Computed properties of HfTiZr2Co2Si6 (Cm)

HfTiZr2Co2Si6 was modelled from TiNbNiSi3 (Amm2; itself made from TiSi2 by substitution) by replacing Nb by Zr, then replacing 50% of the Ti by Hf in an ordered pattern, then replacing Ni by Co.

How was it computed?
The geometry is from PBEsol (Quantum ESPRESSO, 45 Ry cutoff) under symmetry constraints. Values from the machine-learned potential SevenNet-l3i5 follow a separate relaxation.

Computing times, on virtual CPUs of a shared Intel Xeon server
Method | k-points | One run
PBEsol (Quantum ESPRESSO) | 6×6×5 | 5.6 min on 8 CPUs
r2SCAN (GPAW) | 6×6×5 | not given
r2SCAN-L (VASP) | 6×6×5 | not given
SevenNet-l3i5 | n/a | under 1 s on 1 CPU
One run is the wall time to compute the 12-atom cell from scratch, at fixed geometry with those k-points, plus any analysis of its bands, orbitals and charges, which differs between methods.

The properties listed below are for a state with no moment on Co. The density of states is a broadened average over interpolated bands, and can be 20% or more from the value at the Fermi level itself.

Where are the atoms?
The crystal is monoclinic (Cm). Its primitive cell in fractional coordinates:
a, b, c = 5.205, 5.205, 6.959 Å; α, β, γ = 100.85°, 100.85°, 89.68°
Si 0.4763 0.9763 0.8975
Si 0.972 0.472 0.8962
Si 0.7934 0.7937 0.1744
Si 0.2937 0.2934 0.1744
Si 0.1103 0.6103 0.4918
Si 0.6359 0.1359 0.4916
Hf 0.3 0.8 0.2009
Ti 0.7985 0.2985 0.1927
Co 0.0998 0.1245 0.4487
Co 0.6245 0.5998 0.4487
Zr 0.948 0.9475 0.7915
Zr 0.4475 0.448 0.7915

What does the calculation predict?
Method | Formation energy (eV/atom) | Volume per atom (Å³) | Density of states within 0.4 eV of E_F (states/eV per atom)
PBEsol | −0.470 | 15.15 | 0.72
SevenNet-l3i5 | −0.500 | 15.93 | n/a

It has no band gap in PBEsol.

What is known of its stability?
At 0 K, SevenNet-l3i5 finds it unstable, with imaginary vibration at the zone centre (down to 67i cm⁻¹).